Relaxed structures: Hf4S4SeTe3

In Hf4S4SeTe3, one S atom in 12 (site 2 of 4) was replaced by O, P or Br. All runs used one cell of 36 atoms, in which the atoms and the lattice relaxed.

Hf4S4SeTe3 (P3m1), relaxed in r2SCAN+D3(BJ):
{"group": "P3m1", "cell": {"a": 3.752, "c": 25.219}, "sites": [["Hf", "1b", "1/3", "2/3", 0.0044], ["Hf", "1b", "1/3", "2/3", 0.2586], ["Hf", "1b", "1/3", "2/3", 0.4847], ["Hf", "1b", "1/3", "2/3", 0.7416], ["S", "1a", 0, 0, 0.3134], ["S", "1c", "2/3", "1/3", 0.2037], ["S", "1c", "2/3", "1/3", 0.433], ["S", "1c", "2/3", "1/3", 0.6876], ["Se", "1a", 0, 0, 0.8043], ["Te", "1a", 0, 0, 0.0775], ["Te", "1a", 0, 0, 0.5599], ["Te", "1c", "2/3", "1/3", 0.9314]]}

Hf4S4SeTe3 (P3m1), relaxed in rVV10:
{"group": "P3m1", "cell": {"a": 3.785, "c": 25.207}, "sites": [["Hf", "1c", "2/3", "1/3", 0.0048], ["Hf", "1c", "2/3", "1/3", 0.2591], ["Hf", "1c", "2/3", "1/3", 0.484], ["Hf", "1c", "2/3", "1/3", 0.7408], ["S", "1a", 0, 0, 0.3147], ["S", "1b", "1/3", "2/3", 0.2032], ["S", "1b", "1/3", "2/3", 0.4317], ["S", "1b", "1/3", "2/3", 0.6861], ["Se", "1a", 0, 0, 0.8051], ["Te", "1a", 0, 0, 0.0795], ["Te", "1a", 0, 0, 0.5609], ["Te", "1b", "1/3", "2/3", 0.93]]}

Hf4S4SeTe3 (P3m1), relaxed in HSE06+D3(BJ):
{"group": "P3m1", "cell": {"a": 3.7, "c": 24.267}, "sites": [["Hf", "1c", "2/3", "1/3", 0.0038], ["Hf", "1c", "2/3", "1/3", 0.2579], ["Hf", "1c", "2/3", "1/3", 0.4859], ["Hf", "1c", "2/3", "1/3", 0.7418], ["S", "1a", 0, 0, 0.3154], ["S", "1b", "1/3", "2/3", 0.2001], ["S", "1b", "1/3", "2/3", 0.4312], ["S", "1b", "1/3", "2/3", 0.6849], ["Se", "1a", 0, 0, 0.8074], ["Te", "1a", 0, 0, 0.0801], ["Te", "1a", 0, 0, 0.564], ["Te", "1b", "1/3", "2/3", 0.9276]]}

O substituting for S (site 2 of 4) in Hf4S4SeTe3 (P3m1), 1 in 12, relaxed in r2SCAN+D3(BJ):
{"group": "P31m", "cell": {"a": 6.455, "c": 25.24}, "sites": [["Hf", "3c", 0, 0.3126, 0.7387], ["Hf", "3c", 0, 0.3333, 0.2581], ["Hf", "3c", 0, 0.3334, 0.9947], ["Hf", "3c", 0, 0.3335, 0.5153], ["O", "1a", 0, 0, 0.7123], ["S", "2b", "1/3", "2/3", 0.685], ["S", "3c", 0, 0.653, 0.7944], ["S", "3c", 0, 0.6667, 0.3125], ["S", "3c", 0, 0.6674, 0.5678], ["Se", "1a", 0, 0, 0.1951], ["Se", "2b", "1/3", "2/3", 0.1951], ["Te", "1a", 0, 0, 0.4399], ["Te", "1a", 0, 0, 0.921], ["Te", "2b", "1/3", "2/3", 0.4399], ["Te", "2b", "1/3", "2/3", 0.9212], ["Te", "3c", 0, 0.6667, 0.0681]]}

O substituting for S (site 2 of 4) in Hf4S4SeTe3 (P3m1), 1 in 12, relaxed in rVV10:
{"group": "P31m", "cell": {"a": 6.519, "c": 25.197}, "sites": [["Hf", "3c", 0, 0.313, 0.7379], ["Hf", "3c", 0, 0.3333, 0.2589], ["Hf", "3c", 0, 0.3334, 0.9942], ["Hf", "3c", 0, 0.3335, 0.5163], ["O", "1a", 0, 0, 0.711], ["S", "2b", "1/3", "2/3", 0.6836], ["S", "3c", 0, 0.6532, 0.7947], ["S", "3c", 0, 0.6666, 0.3141], ["S", "3c", 0, 0.6676, 0.5694], ["Se", "1a", 0, 0, 0.1942], ["Se", "2b", "1/3", "2/3", 0.1942], ["Te", "1a", 0, 0, 0.4392], ["Te", "1a", 0, 0, 0.9189], ["Te", "2b", "1/3", "2/3", 0.4392], ["Te", "2b", "1/3", "2/3", 0.919], ["Te", "3c", 0, 0.6667, 0.0694]]}

O substituting for S (site 2 of 4) in Hf4S4SeTe3 (P3m1), 1 in 12, relaxed in HSE06+D3(BJ):
{"group": "P31m", "cell": {"a": 6.368, "c": 24.247}, "sites": [["Hf", "3c", 0, 0.3136, 0.7391], ["Hf", "3c", 0, 0.3333, 0.2578], ["Hf", "3c", 0, 0.3333, 0.9953], ["Hf", "3c", 0, 0.3336, 0.5145], ["O", "1a", 0, 0, 0.7111], ["S", "2b", "1/3", "2/3", 0.6828], ["S", "3c", 0, 0.6527, 0.7978], ["S", "3c", 0, 0.6666, 0.3151], ["S", "3c", 0, 0.6679, 0.5701], ["Se", "1a", 0, 0, 0.1916], ["Se", "2b", "1/3", "2/3", 0.1916], ["Te", "1a", 0, 0, 0.436], ["Te", "1a", 0, 0, 0.9183], ["Te", "2b", "1/3", "2/3", 0.436], ["Te", "2b", "1/3", "2/3", 0.9185], ["Te", "3c", 0, 0.6667, 0.072]]}

P substituting for S (site 2 of 4) in Hf4S4SeTe3 (P3m1), 1 in 12, relaxed in r2SCAN+D3(BJ):
{"group": "P31m", "cell": {"a": 6.502, "c": 24.896}, "sites": [["Hf", "3c", 0, 0.3251, 0.7424], ["Hf", "3c", 0, 0.3333, 0.2581], ["Hf", "3c", 0, 0.3333, 0.9909], ["Hf", "3c", 0, 0.3335, 0.5188], ["P", "1a", 0, 0, 0.6859], ["S", "2b", "1/3", "2/3", 0.6887], ["S", "3c", 0, 0.6656, 0.8], ["S", "3c", 0, 0.6667, 0.3124], ["S", "3c", 0, 0.667, 0.5703], ["Se", "1a", 0, 0, 0.1946], ["Se", "2b", "1/3", "2/3", 0.1946], ["Te", "1a", 0, 0, 0.4422], ["Te", "1a", 0, 0, 0.9171], ["Te", "2b", "1/3", "2/3", 0.4421], ["Te", "2b", "1/3", "2/3", 0.9172], ["Te", "3c", 0, 0.6666, 0.0655]]}

P substituting for S (site 2 of 4) in Hf4S4SeTe3 (P3m1), 1 in 12, relaxed in rVV10:
{"group": "P31m", "cell": {"a": 6.569, "c": 24.931}, "sites": [["Hf", "3c", 0, 0.3246, 0.7418], ["Hf", "3c", 0, 0.3333, 0.2587], ["Hf", "3c", 0, 0.3334, 0.9916], ["Hf", "3c", 0, 0.3335, 0.5188], ["P", "1a", 0, 0, 0.6846], ["S", "2b", "1/3", "2/3", 0.6874], ["S", "3c", 0, 0.6655, 0.8001], ["S", "3c", 0, 0.6667, 0.3136], ["S", "3c", 0, 0.667, 0.5708], ["Se", "1a", 0, 0, 0.1937], ["Se", "2b", "1/3", "2/3", 0.1937], ["Te", "1a", 0, 0, 0.4407], ["Te", "1a", 0, 0, 0.9164], ["Te", "2b", "1/3", "2/3", 0.4406], ["Te", "2b", "1/3", "2/3", 0.9165], ["Te", "3c", 0, 0.6666, 0.0675]]}

P substituting for S (site 2 of 4) in Hf4S4SeTe3 (P3m1), 1 in 12, relaxed in HSE06+D3(BJ):
{"group": "P31m", "cell": {"a": 6.409, "c": 23.987}, "sites": [["Hf", "3c", 0, 0.3245, 0.7426], ["Hf", "3c", 0, 0.3333, 0.2578], ["Hf", "3c", 0, 0.3334, 0.992], ["Hf", "3c", 0, 0.3336, 0.5178], ["P", "1a", 0, 0, 0.6832], ["S", "2b", "1/3", "2/3", 0.6863], ["S", "3c", 0, 0.6645, 0.8032], ["S", "3c", 0, 0.6667, 0.3149], ["S", "3c", 0, 0.6673, 0.5721], ["Se", "1a", 0, 0, 0.1912], ["Se", "2b", "1/3", "2/3", 0.1912], ["Te", "1a", 0, 0, 0.4381], ["Te", "1a", 0, 0, 0.9152], ["Te", "2b", "1/3", "2/3", 0.438], ["Te", "2b", "1/3", "2/3", 0.9152], ["Te", "3c", 0, 0.6666, 0.0698]]}

Br substituting for S (site 2 of 4) in Hf4S4SeTe3 (P3m1), 1 in 12, relaxed in r2SCAN+D3(BJ):
{"group": "P31m", "cell": {"a": 6.51, "c": 25.319}, "sites": [["Br", "1a", 0, 0, 0.6806], ["Hf", "3c", 0, 0.3332, 0.5131], ["Hf", "3c", 0, 0.3333, 0.2579], ["Hf", "3c", 0, 0.3333, 0.9965], ["Hf", "3c", 0, 0.3615, 0.7454], ["S", "2b", "1/3", "2/3", 0.6879], ["S", "3c", 0, 0.6662, 0.5648], ["S", "3c", 0, 0.6667, 0.3115], ["S", "3c", 0, 0.6805, 0.7982], ["Se", "1a", 0, 0, 0.1956], ["Se", "2b", "1/3", "2/3", 0.1956], ["Te", "1a", 0, 0, 0.4386], ["Te", "1a", 0, 0, 0.9239], ["Te", "2b", "1/3", "2/3", 0.4386], ["Te", "2b", "1/3", "2/3", 0.9238], ["Te", "3c", 0, 0.6667, 0.069]]}

Br substituting for S (site 2 of 4) in Hf4S4SeTe3 (P3m1), 1 in 12, relaxed in rVV10:
{"group": "P31m", "cell": {"a": 6.567, "c": 25.311}, "sites": [["Br", "1a", 0, 0, 0.679], ["Hf", "3c", 0, 0.3332, 0.5139], ["Hf", "3c", 0, 0.3333, 0.2586], ["Hf", "3c", 0, 0.3333, 0.9963], ["Hf", "3c", 0, 0.3622, 0.7449], ["S", "2b", "1/3", "2/3", 0.6864], ["S", "3c", 0, 0.666, 0.5662], ["S", "3c", 0, "2/3", 0.313], ["S", "3c", 0, 0.6808, 0.7986], ["Se", "1a", 0, 0, 0.1947], ["Se", "2b", "1/3", "2/3", 0.1947], ["Te", "1a", 0, 0, 0.4375], ["Te", "1a", 0, 0, 0.922], ["Te", "2b", "1/3", "2/3", 0.4375], ["Te", "2b", "1/3", "2/3", 0.9219], ["Te", "3c", 0, 0.6666, 0.0705]]}

Br substituting for S (site 2 of 4) in Hf4S4SeTe3 (P3m1), 1 in 12, relaxed in HSE06+D3(BJ):
{"group": "P31m", "cell": {"a": 6.414, "c": 24.351}, "sites": [["Br", "1a", 0, 0, 0.679], ["Hf", "3c", 0, 0.3331, 0.512], ["Hf", "3c", 0, 0.3333, 0.2576], ["Hf", "3c", 0, 0.3334, 0.9971], ["Hf", "3c", 0, 0.3589, 0.746], ["S", "2b", "1/3", "2/3", 0.6857], ["S", "3c", 0, 0.6658, 0.5669], ["S", "3c", 0, 0.6667, 0.3141], ["S", "3c", 0, 0.6803, 0.8019], ["Se", "1a", 0, 0, 0.1922], ["Se", "2b", "1/3", "2/3", 0.1922], ["Te", "1a", 0, 0, 0.4346], ["Te", "1a", 0, 0, 0.9214], ["Te", "2b", "1/3", "2/3", 0.4346], ["Te", "2b", "1/3", "2/3", 0.9212], ["Te", "3c", 0, 0.6667, 0.0729]]}
